Relaxed structures: Cu2ZnGeTe4

In Cu2ZnGeTe4, one Zn atom in 4 was replaced by C, Na or Re. All runs used one cell of 32 atoms, in which the atoms and the lattice relaxed.

Cu2ZnGeTe4 (I-42m), relaxed in BEEF-vdW (VASP):
{"group": "I-42m", "cell": {"a": 6.162, "c": 12.184}, "sites": [["Cu", "4d", 0, 0.5, 0.25], ["Ge", "2b", 0, 0, 0.5], ["Te", "8i", 0.2489, 0.2489, 0.6326], ["Zn", "2a", 0, 0, 0]]}

Cu2ZnGeTe4 (I-42m), relaxed in optB88-vdW (CP2K):
{"group": "I-42m", "cell": {"a": 6.171, "c": 12.213}, "sites": [["Cu", "4d", 0, 0.5, 0.25], ["Ge", "2b", 0, 0, 0.5], ["Te", "8i", 0.2496, 0.2496, 0.1327], ["Zn", "2a", 0, 0, 0]]}

C substituting for Zn in Cu2ZnGeTe4 (I-42m), 1 in 4, relaxed in r2SCAN (our DFT code):
{"group": "I-4m2", "cell": {"a": 8.562, "c": 23.175}, "sites": [["C", "2a", 0, 0, 0], ["Cu", "16j", 0.2389, 0.2412, 0.8785], ["Ge", "4e", 0, 0, 0.2596], ["Ge", "4f", 0, 0.5, 0.0025], ["Te", "8i", 0, 0.2149, 0.0575], ["Te", "8i", 0, 0.2427, 0.8126], ["Te", "8i", 0, 0.2548, 0.5667], ["Te", "8i", 0, 0.2656, 0.3243], ["Zn", "2b", 0, 0, 0.5], ["Zn", "2c", 0, 0.5, 0.25], ["Zn", "2d", 0, 0.5, 0.75]]}

C substituting for Zn in Cu2ZnGeTe4 (I-42m), 1 in 4, relaxed in PBEsol (our DFT code):
{"group": "I-4m2", "cell": {"a": 8.52, "c": 22.816}, "sites": [["C", "2a", 0, 0, 0], ["Cu", "16j", 0.2381, 0.2415, 0.8788], ["Ge", "4e", 0, 0, 0.2612], ["Ge", "4f", 0, 0.5, 0.0034], ["Te", "8i", 0, 0.2131, 0.058], ["Te", "8i", 0, 0.243, 0.8128], ["Te", "8i", 0, 0.2541, 0.5671], ["Te", "8i", 0, 0.2693, 0.3259], ["Zn", "2b", 0, 0, 0.5], ["Zn", "2c", 0, 0.5, 0.25], ["Zn", "2d", 0, 0.5, 0.75]]}

C substituting for Zn in Cu2ZnGeTe4 (I-42m), 1 in 4, relaxed in BEEF-vdW (VASP):
{"group": "I-4m2", "cell": {"a": 8.734, "c": 23.612}, "sites": [["C", "2a", 0, 0, 0], ["Cu", "16j", 0.2383, 0.2414, 0.8784], ["Ge", "4e", 0, 0, 0.26], ["Ge", "4f", 0, 0.5, 0.0023], ["Te", "8i", 0, 0.2122, 0.0571], ["Te", "8i", 0, 0.2423, 0.8124], ["Te", "8i", 0, 0.2549, 0.5668], ["Te", "8i", 0, 0.2666, 0.3246], ["Zn", "2b", 0, 0, 0.5], ["Zn", "2c", 0, 0.5, 0.25], ["Zn", "2d", 0, 0.5, 0.75]]}

C substituting for Zn in Cu2ZnGeTe4 (I-42m), 1 in 4, relaxed in r2SCAN+SOC (our DFT code):
{"group": "I-4m2", "cell": {"a": 8.566, "c": 23.198}, "sites": [["C", "2a", 0, 0, 0], ["Cu", "16j", 0.239, 0.2413, 0.8785], ["Ge", "4e", 0, 0, 0.2593], ["Ge", "4f", 0, 0.5, 0.0028], ["Te", "8i", 0, 0.2151, 0.0575], ["Te", "8i", 0, 0.2431, 0.8128], ["Te", "8i", 0, 0.2548, 0.5666], ["Te", "8i", 0, 0.265, 0.3241], ["Zn", "2b", 0, 0, 0.5], ["Zn", "2c", 0, 0.5, 0.25], ["Zn", "2d", 0, 0.5, 0.75]]}

C substituting for Zn in Cu2ZnGeTe4 (I-42m), 1 in 4, relaxed in HSE06 (our DFT code):
{"group": "I-4m2", "cell": {"a": 8.585, "c": 23.231}, "sites": [["C", "2a", 0, 0, 0], ["Cu", "16j", 0.2384, 0.2403, 0.8791], ["Ge", "4e", 0, 0, 0.2579], ["Ge", "4f", 0, 0.5, 0.0033], ["Te", "8i", 0, 0.216, 0.0547], ["Te", "8i", 0, 0.2401, 0.812], ["Te", "8i", 0, 0.2563, 0.3227], ["Te", "8i", 0, 0.2579, 0.566], ["Zn", "2b", 0, 0, 0.5], ["Zn", "2c", 0, 0.5, 0.25], ["Zn", "2d", 0, 0.5, 0.75]]}

Na substituting for Zn in Cu2ZnGeTe4 (I-42m), 1 in 4, relaxed in r2SCAN (our DFT code):
{"group": "I-4m2", "cell": {"a": 8.597, "c": 23.979}, "sites": [["Cu", "16j", 0.244, 0.2468, 0.626], ["Ge", "4e", 0, 0, 0.247], ["Ge", "4f", 0, 0.5, 0.0048], ["Na", "2a", 0, 0, 0], ["Te", "8i", 0, 0.2433, 0.3142], ["Te", "8i", 0, 0.2514, 0.8174], ["Te", "8i", 0, 0.2538, 0.5644], ["Te", "8i", 0, 0.2657, 0.073], ["Zn", "2b", 0, 0, 0.5], ["Zn", "2c", 0, 0.5, 0.25], ["Zn", "2d", 0, 0.5, 0.75]]}

Na substituting for Zn in Cu2ZnGeTe4 (I-42m), 1 in 4, relaxed in PBEsol (our DFT code):
{"group": "I-4m2", "cell": {"a": 8.541, "c": 23.746}, "sites": [["Cu", "16j", 0.2434, 0.2469, 0.6262], ["Ge", "4e", 0, 0, 0.2469], ["Ge", "4f", 0, 0.5, 0.0047], ["Na", "2a", 0, 0, 0], ["Te", "8i", 0, 0.2445, 0.3147], ["Te", "8i", 0, 0.2525, 0.565], ["Te", "8i", 0, 0.2529, 0.8181], ["Te", "8i", 0, 0.2652, 0.0742], ["Zn", "2b", 0, 0, 0.5], ["Zn", "2c", 0, 0.5, 0.25], ["Zn", "2d", 0, 0.5, 0.75]]}

Na substituting for Zn in Cu2ZnGeTe4 (I-42m), 1 in 4, relaxed in BEEF-vdW (VASP):
{"group": "I-4m2", "cell": {"a": 8.781, "c": 24.406}, "sites": [["Cu", "16j", 0.2445, 0.2469, 0.6258], ["Ge", "4e", 0, 0, 0.2474], ["Ge", "4f", 0, 0.5, 0.0047], ["Na", "2a", 0, 0, 0], ["Te", "8i", 0, 0.2435, 0.3144], ["Te", "8i", 0, 0.2509, 0.8174], ["Te", "8i", 0, 0.2539, 0.5644], ["Te", "8i", 0, 0.2657, 0.0726], ["Zn", "2b", 0, 0, 0.5], ["Zn", "2c", 0, 0.5, 0.25], ["Zn", "2d", 0, 0.5, 0.75]]}

Na substituting for Zn in Cu2ZnGeTe4 (I-42m), 1 in 4, relaxed in r2SCAN+SOC (our DFT code):
{"group": "I-4m2", "cell": {"a": 8.605, "c": 23.979}, "sites": [["Cu", "16j", 0.2439, 0.2468, 0.626], ["Ge", "4e", 0, 0, 0.247], ["Ge", "4f", 0, 0.5, 0.0048], ["Na", "2a", 0, 0, 0], ["Te", "8i", 0, 0.2436, 0.3142], ["Te", "8i", 0, 0.2518, 0.8175], ["Te", "8i", 0, 0.2534, 0.5644], ["Te", "8i", 0, 0.2655, 0.0731], ["Zn", "2b", 0, 0, 0.5], ["Zn", "2c", 0, 0.5, 0.25], ["Zn", "2d", 0, 0.5, 0.75]]}

Na substituting for Zn in Cu2ZnGeTe4 (I-42m), 1 in 4, relaxed in HSE06 (our DFT code):
{"group": "I-4m2", "cell": {"a": 8.63, "c": 24.054}, "sites": [["Cu", "16j", 0.2441, 0.2472, 0.6257], ["Ge", "4e", 0, 0, 0.2473], ["Ge", "4f", 0, 0.5, 0.0046], ["Na", "2a", 0, 0, 0], ["Te", "8i", 0, 0.2413, 0.3137], ["Te", "8i", 0, 0.2483, 0.8166], ["Te", "8i", 0, 0.2568, 0.5634], ["Te", "8i", 0, 0.2681, 0.0721], ["Zn", "2b", 0, 0, 0.5], ["Zn", "2c", 0, 0.5, 0.25], ["Zn", "2d", 0, 0.5, 0.75]]}

Re substituting for Zn in Cu2ZnGeTe4 (I-42m), 1 in 4, relaxed in r2SCAN (our DFT code):
{"group": "I-4m2", "cell": {"a": 8.538, "c": 24.025}, "sites": [["Cu", "16j", 0.2475, 0.2518, 0.8744], ["Ge", "4e", 0, 0, 0.2517], ["Ge", "4f", 0, 0.5, 0.0017], ["Re", "2a", 0, 0, 0], ["Te", "8i", 0, 0.2326, 0.0662], ["Te", "8i", 0, 0.2499, 0.8149], ["Te", "8i", 0, 0.2519, 0.5658], ["Te", "8i", 0, 0.2533, 0.3177], ["Zn", "2b", 0, 0, 0.5], ["Zn", "2c", 0, 0.5, 0.25], ["Zn", "2d", 0, 0.5, 0.75]]}

Re substituting for Zn in Cu2ZnGeTe4 (I-42m), 1 in 4, relaxed in PBEsol (our DFT code):
{"group": "I-4m2", "cell": {"a": 8.479, "c": 23.83}, "sites": [["Cu", "16j", 0.2473, 0.2523, 0.6258], ["Ge", "4e", 0, 0, 0.2518], ["Ge", "4f", 0, 0.5, 0.003], ["Re", "2a", 0, 0, 0], ["Te", "8i", 0, 0.2303, 0.0669], ["Te", "8i", 0, 0.2514, 0.8155], ["Te", "8i", 0, 0.2515, 0.5659], ["Te", "8i", 0, 0.2553, 0.3183], ["Zn", "2b", 0, 0, 0.5], ["Zn", "2c", 0, 0.5, 0.25], ["Zn", "2d", 0, 0.5, 0.75]]}

Re substituting for Zn in Cu2ZnGeTe4 (I-42m), 1 in 4, relaxed in BEEF-vdW (VASP):
{"group": "I-4m2", "cell": {"a": 8.728, "c": 24.518}, "sites": [["Cu", "16j", 0.2463, 0.2529, 0.6263], ["Ge", "4e", 0, 0, 0.2523], ["Ge", "4f", 0, 0.5, 0.0023], ["Re", "2a", 0, 0, 0], ["Te", "8i", 0, 0.2274, 0.0654], ["Te", "8i", 0, 0.2492, 0.8145], ["Te", "8i", 0, 0.2522, 0.5657], ["Te", "8i", 0, 0.2549, 0.3179], ["Zn", "2b", 0, 0, 0.5], ["Zn", "2c", 0, 0.5, 0.25], ["Zn", "2d", 0, 0.5, 0.75]]}

Re substituting for Zn in Cu2ZnGeTe4 (I-42m), 1 in 4, relaxed in r2SCAN+SOC (our DFT code):
{"group": "I-4m2", "cell": {"a": 8.546, "c": 24.021}, "sites": [["Cu", "16j", 0.2475, 0.2517, 0.8744], ["Ge", "4e", 0, 0, 0.2518], ["Ge", "4f", 0, 0.5, 0.0016], ["Re", "2a", 0, 0, 0], ["Te", "8i", 0, 0.2332, 0.0663], ["Te", "8i", 0, 0.2499, 0.815], ["Te", "8i", 0, 0.2515, 0.566], ["Te", "8i", 0, 0.2539, 0.3178], ["Zn", "2b", 0, 0, 0.5], ["Zn", "2c", 0, 0.5, 0.25], ["Zn", "2d", 0, 0.5, 0.75]]}

Re substituting for Zn in Cu2ZnGeTe4 (I-42m), 1 in 4, relaxed in optB88-vdW (CP2K):
{"group": "I-4m2", "cell": {"a": 8.753, "c": 24.526}, "sites": [["Cu", "16j", 0.2468, 0.2528, 0.6261], ["Ge", "4e", 0, 0, 0.2528], ["Ge", "4f", 0, 0.5, 0.0021], ["Re", "2a", 0, 0, 0], ["Te", "8i", 0, 0.2276, 0.0657], ["Te", "8i", 0, 0.2505, 0.5657], ["Te", "8i", 0, 0.2507, 0.8147], ["Te", "8i", 0, 0.2581, 0.3184], ["Zn", "2b", 0, 0, 0.5], ["Zn", "2c", 0, 0.5, 0.25], ["Zn", "2d", 0, 0.5, 0.75]]}
